Relaxed structures: Mg2Cu5Ga4

One point defect at a time was put into Mg2Cu5Ga4: Cu-on-Mg antisite; Cu vacancy (site 3 of 3). The perfect cell has 33 atoms. Its lattice was held, and the atoms relaxed.

Mg2Cu5Ga4 (Fmmm), relaxed in PBEsol:
{"group": "Fmmm", "cell": {"a": 4.967, "b": 8.686, "c": 15.929}, "sites": [["Cu", "4a", 0, 0, 0], ["Cu", "8e", 0.25, 0.25, 0], ["Cu", "8f", 0.25, 0.25, 0.25], ["Ga", "16m", 0, 0.1584, 0.1272], ["Mg", "8i", 0, 0, 0.3255]]}

Mg2Cu5Ga4 (Fmmm), relaxed in r2SCAN:
{"group": "Fmmm", "cell": {"a": 4.972, "b": 8.744, "c": 15.983}, "sites": [["Cu", "4b", 0, 0, 0.5], ["Cu", "8e", 0.25, 0.25, 0], ["Cu", "8f", 0.25, 0.25, 0.25], ["Ga", "16m", 0, 0.1577, 0.3727], ["Mg", "8i", 0, 0, 0.179]]}

A neutral Cu-on-Mg antisite in Mg2Cu5Ga4 (Fmmm), 33-atom cell, relaxed in PBEsol:
{"group": "Fmm2", "cell": {"a": 8.686, "b": 14.902, "c": 15.929}, "sites": [["Cu", "4a", 0, 0, 0.0632], ["Cu", "4a", 0, 0, 0.3327], ["Cu", "8b", 0.25, 0.25, 0.0752], ["Cu", "8b", 0.25, 0.25, 0.3444], ["Cu", "8c", 0, 0.1674, 0.8347], ["Cu", "16e", 0.2303, 0.083, 0.5867], ["Cu", "16e", 0.2491, 0.0839, 0.3303], ["Ga", "8d", 0.1579, 0, 0.2045], ["Ga", "8d", 0.1617, 0, 0.4595], ["Ga", "16e", 0.1518, 0.149, 0.964], ["Ga", "16e", 0.1602, 0.1753, 0.7072], ["Mg", "4a", 0, 0, 0.7032], ["Mg", "8c", 0, 0.1659, 0.1411], ["Mg", "8c", 0, 0.1733, 0.4646]]}

A neutral Cu vacancy (site 3 of 3) in Mg2Cu5Ga4 (Fmmm), 33-atom cell, relaxed in PBEsol:
{"group": "F222", "cell": {"a": 8.686, "b": 14.902, "c": 15.929}, "sites": [["Cu", "4b", 0, 0, 0.5], ["Cu", "4d", 0.25, 0.25, 0.75], ["Cu", "8f", 0, 0.1654, 0.5], ["Cu", "8f", 0, 0.1702, 0], ["Cu", "8g", 0, 0, 0.2464], ["Cu", "8i", 0.25, 0.0867, 0.25], ["Cu", "16k", 0.0063, 0.168, 0.2489], ["Ga", "16k", 0.0861, 0.0785, 0.1172], ["Ga", "16k", 0.0913, 0.0797, 0.3762], ["Ga", "16k", 0.093, 0.2487, 0.6226], ["Mg", "8h", 0.25, 0.25, 0.0967], ["Mg", "16k", 0.243, 0.0851, 0.9362]]}

A neutral Cu vacancy (site 3 of 3) in Mg2Cu5Ga4 (Fmmm), 33-atom cell, relaxed in r2SCAN:
{"group": "F222", "cell": {"a": 8.744, "b": 14.917, "c": 15.983}, "sites": [["Cu", "4b", 0, 0, 0.5], ["Cu", "4d", 0.25, 0.25, 0.75], ["Cu", "8f", 0, 0.1655, 0.5], ["Cu", "8f", 0, 0.1689, 0], ["Cu", "8g", 0, 0, 0.2475], ["Cu", "8i", 0.25, 0.0861, 0.25], ["Cu", "16k", 0.0052, 0.1677, 0.2497], ["Ga", "16k", 0.0863, 0.0791, 0.1182], ["Ga", "16k", 0.0926, 0.2492, 0.6224], ["Ga", "16k", 0.0945, 0.0804, 0.377], ["Mg", "8h", 0.25, 0.25, 0.0802], ["Mg", "16k", 0.2429, 0.0844, 0.9373]]}
